Crystal record: Cs2AgFeF6 (P-3m1)

The starting structure is that of Cs2NaTiF6 (P-3m1), with Ti replaced by Fe, and Na replaced by Ag.

VASP relaxed the atoms and the lattice in PBE+U, with PBE PAW potentials (F, Fe_pv, Ag, Cs_sv), a 520 eV cutoff, Gaussian smearing of 0.05 eV, U = 5.3 eV on Fe d and 4×4×2 k-points along the computed cell's own vectors. r2SCAN was run once at that geometry, with no U, from the same starting spins. The spins are collinear and spin–orbit coupling is left out, so no moment has an orbital part. An atom's moment is the part within a sphere round it, so the atoms' moments needn't add up to the cell's. In a test, such moments on V to Ni lay typically 0.2 to 0.4 μB from measured ordered moments. In a test, a search of spin orders like the one below ended with antiparallel spins for three in four known antiferromagnets, and with parallel ones for seven in eight ferromagnets.

Computing times, on virtual CPUs of a shared server
Method | k-points | Work | Runs | Total CPU time
PBE+U (VASP) | 4×4×2 | 1 cell of 30 atoms, relaxed | 5 | 3.8 h
r2SCAN (VASP) | 4×4×2 | 1 cell of 30 atoms, fixed geometry | 1 | 2.8 h
A total includes any relaxation, mostly from another method's geometry, and further runs for band edges, spin states, other properties or references, whose cells and meshes can differ.

The PBE+U formation energy is against the pure elements, each relaxed by the same method but with no U on Fe. It includes the fitted corrections of Wang et al. (2021) that the Materials Project uses: −0.462 eV for each F and −2.256 eV for each Fe. In a test on known compounds, such values lay typically 0.05 eV per atom from measured enthalpies, and over 0.18 in one case of ten. It doesn't show whether the crystal is stable against other compounds.

The crystal is trigonal (P-3m1). Its 30-atom cell in fractional coordinates:
a, b, c = 6.435, 6.435, 15.838 Å; α, β, γ = 90°, 90°, 120°
F 0.1873 0.8127 0.9105
F 0.3746 0.1873 0.0895
F 0.4766 0.9531 0.766
F 0.1438 0.2876 0.572
F 0.7124 0.8562 0.572
F 0.1873 0.3746 0.9105
F 0.1438 0.8562 0.572
F 0.8127 0.6254 0.0895
F 0.5234 0.0469 0.234
F 0.2876 0.1438 0.428
F 0.8562 0.1438 0.428
F 0.9531 0.4766 0.234
F 0.6254 0.8127 0.9105
F 0.5234 0.4766 0.234
F 0.8562 0.7124 0.428
F 0.8127 0.1873 0.0895
F 0.4766 0.5234 0.766
F 0.0469 0.5234 0.766
Fe 0.3333 0.6667 0.8403
Fe 0 0 0.5
Fe 0.6667 0.3333 0.1597
Ag 0.6667 0.3333 0.3579
Ag 0.3333 0.6667 0.6421
Ag 0 0 0
Cs 0.3333 0.6667 0.0865
Cs 0 0 0.7549
Cs 0.3333 0.6667 0.3948
Cs 0 0 0.2451
Cs 0.6667 0.3333 0.9135
Cs 0.6667 0.3333 0.6052

Spin moments in μB, in the same order of atoms:
PBE+U: 0.08 −0.08 0.08 0.08 0.08 0.08 0.08 −0.08 −0.08 0.08 0.08 −0.08 0.08 −0.08 0.08 −0.08 0.08 0.08 4.40 4.40 −4.40 0.02 0.03 0.00 0.00 0.00 0.00 0.00 0.00 0.00
r2SCAN: 0.10 −0.10 0.10 0.10 0.10 0.10 0.10 −0.10 −0.10 0.10 0.10 −0.10 0.10 −0.10 0.10 −0.10 0.10 0.10 4.26 4.26 −4.26 0.02 0.03 0.00 0.00 0.00 0.00 0.00 0.00 0.00

Property | Method and value
Net spin moment of the 30-atom cell | PBE+U gives 5.00 μB, r2SCAN gives 4.98 μB
Formation energy | PBE+U gives −2.589 eV/atom
Volume | PBE+U gives 18.93 Å³ per atom

In PBE+U the state given has antiparallel spins that don't cancel, and a gap at the computed k-points. Its spins started with sizes of 5 μB on Fe. The crystal was first relaxed from a start with parallel spins, and two other patterns of signs were then tried at that geometry. The lower lay 1 meV per atom of Fe below the first state, so it was relaxed in its turn and is the one given. The first had parallel spins, with a net moment of 15.00 μB for this cell. So small a difference leaves the true order open. The relaxation kept the symmetry of the atoms and their starting spins. Any distortions of under 0.02 Å were then averaged out.